Relaxed structures: Ga2AlPAs2

In Ga2AlPAs2, every As atom was replaced by Sb or Bi. Each began in the structure of Ga2AlPAs2, and the atoms and the lattice relaxed within its symmetry.

Ga2AlPAs2 (I-4m2), relaxed in OFR2 (VASP):
{"group": "I-4m2", "cell": {"a": 3.941, "c": 16.749}, "sites": [["Al", "2b", 0, 0, 0.5], ["As", "4f", 0, 0.5, 0.0855], ["Ga", "4e", 0, 0, 0.1708], ["P", "2d", 0, 0.5, 0.75]]}

Ga2AlPAs2 (I-4m2), relaxed in r2SCAN0 (VASP):
{"group": "I-4m2", "cell": {"a": 3.933, "c": 16.734}, "sites": [["Al", "2b", 0, 0, 0.5], ["As", "4f", 0, 0.5, 0.0851], ["Ga", "4e", 0, 0, 0.1704], ["P", "2d", 0, 0.5, 0.75]]}

Ga2AlPSb2 (I-4m2), relaxed in OFR2 (VASP):
{"group": "I-4m2", "cell": {"a": 4.16, "c": 17.745}, "sites": [["Al", "2b", 0, 0, 0.5], ["Ga", "4e", 0, 0, 0.1784], ["P", "2d", 0, 0.5, 0.75], ["Sb", "4f", 0, 0.5, 0.09]]}

Ga2AlPSb2 (I-4m2), relaxed in r2SCAN0 (VASP):
{"group": "I-4m2", "cell": {"a": 4.15, "c": 17.742}, "sites": [["Al", "2b", 0, 0, 0.5], ["Ga", "4e", 0, 0, 0.1782], ["P", "2d", 0, 0.5, 0.75], ["Sb", "4f", 0, 0.5, 0.0897]]}

Ga2AlPBi2 (I-4m2), relaxed in PBEsol (Quantum ESPRESSO):
{"group": "I-4m2", "cell": {"a": 4.251, "c": 18.278}, "sites": [["Al", "2b", 0, 0, 0.5], ["Bi", "4f", 0, 0.5, 0.0911], ["Ga", "4e", 0, 0, 0.1817], ["P", "2d", 0, 0.5, 0.75]]}

Ga2AlPBi2 (I-4m2), relaxed in OFR2 (VASP):
{"group": "I-4m2", "cell": {"a": 4.239, "c": 18.202}, "sites": [["Al", "2b", 0, 0, 0.5], ["Bi", "4f", 0, 0.5, 0.0911], ["Ga", "4e", 0, 0, 0.1813], ["P", "2d", 0, 0.5, 0.75]]}

Ga2AlPSb2 (I-4m2), held on the lattice of Ga2AlPAs2, relaxed in r2SCAN (VASP):
{"group": "I-4m2", "cell": {"a": 3.958, "c": 16.795}, "sites": [["Al", "2b", 0, 0, 0.5], ["Ga", "4e", 0, 0, 0.1799], ["P", "2d", 0, 0.5, 0.75], ["Sb", "4f", 0, 0.5, 0.0904]]}

Ga2AlPSb2 (I-4m2), held on the lattice of Ga2AlPAs2, relaxed in OFR2 (VASP):
{"group": "I-4m2", "cell": {"a": 3.942, "c": 16.738}, "sites": [["Al", "2b", 0, 0, 0.5], ["Ga", "4e", 0, 0, 0.18], ["P", "2d", 0, 0.5, 0.75], ["Sb", "4f", 0, 0.5, 0.0906]]}
